Crystal record: Zn4SnGe3O12 (Cm)

Zn4SnGe3O12 was modelled from ZnSiO3 (C2/c) by replacing Si by Ge, then replacing 25% of the Ge by Sn in an ordered pattern.

The geometry is from PBE (VASP, 520 eV cutoff) under symmetry constraints. Values from the machine-learned potential MACE-MPA-0 follow a separate relaxation.

Computing times, on virtual CPUs of a shared server
Method | k-points | One run
PBE (VASP) | 5×5×5 | 3.5 min on 8 CPUs
MACE-MPA-0 | n/a | under 1 s on 1 CPU
One run is the wall time to compute the 20-atom cell from scratch, at fixed geometry with those k-points, plus any analysis of its bands, orbitals and charges, which differs between methods.

A machine-learned potential finds that this structure, once disturbed, distorts and gains at least 8 meV per atom.

Band gap (eV): PBE gives 1.98
Formation energy (eV/atom): PBE gives −1.488, MACE-MPA-0 gives −1.647
Volume per atom (Å³): PBE gives 14.91, MACE-MPA-0 gives 15.43
Harmonic-mean electron mass (m_e): PBE gives 0.316

In PBE the gap is direct; the valence edge is mainly O p.

At 0 K, MACE-MPA-0 finds it unstable, with imaginary vibration at the zone centre (down to 86i cm⁻¹).

The crystal is monoclinic (Cm). Its primitive cell in extended XYZ format, in Å:
20
Lattice="-2.9167 5.0347 -5.0932 -2.9167 5.0176 5.0765 5.8334 0 0" pbc="T T T"
O -1.51 6.491 -0.177
O 1.51 6.491 -0.177
O -1.461 3.391 0.01
O 2.917 3.841 2.396
O 0 3.905 -2.338
O 0 6.172 -3.913
O -2.917 6.165 3.874
O 1.461 3.391 0.01
O -2.917 6.343 -2.559
O 0 6.122 2.521
O -2.917 8.923 -1.08
O 2.917 4.078 -3.942
Sn 0 7.161 0.861
Ge 0 2.886 -0.868
Ge -2.917 7.157 -0.989
Ge 2.917 2.881 0.891
Zn -1.447 5.101 -3.051
Zn -1.467 4.978 3.16
Zn 1.447 5.101 -3.051
Zn 1.467 4.978 3.16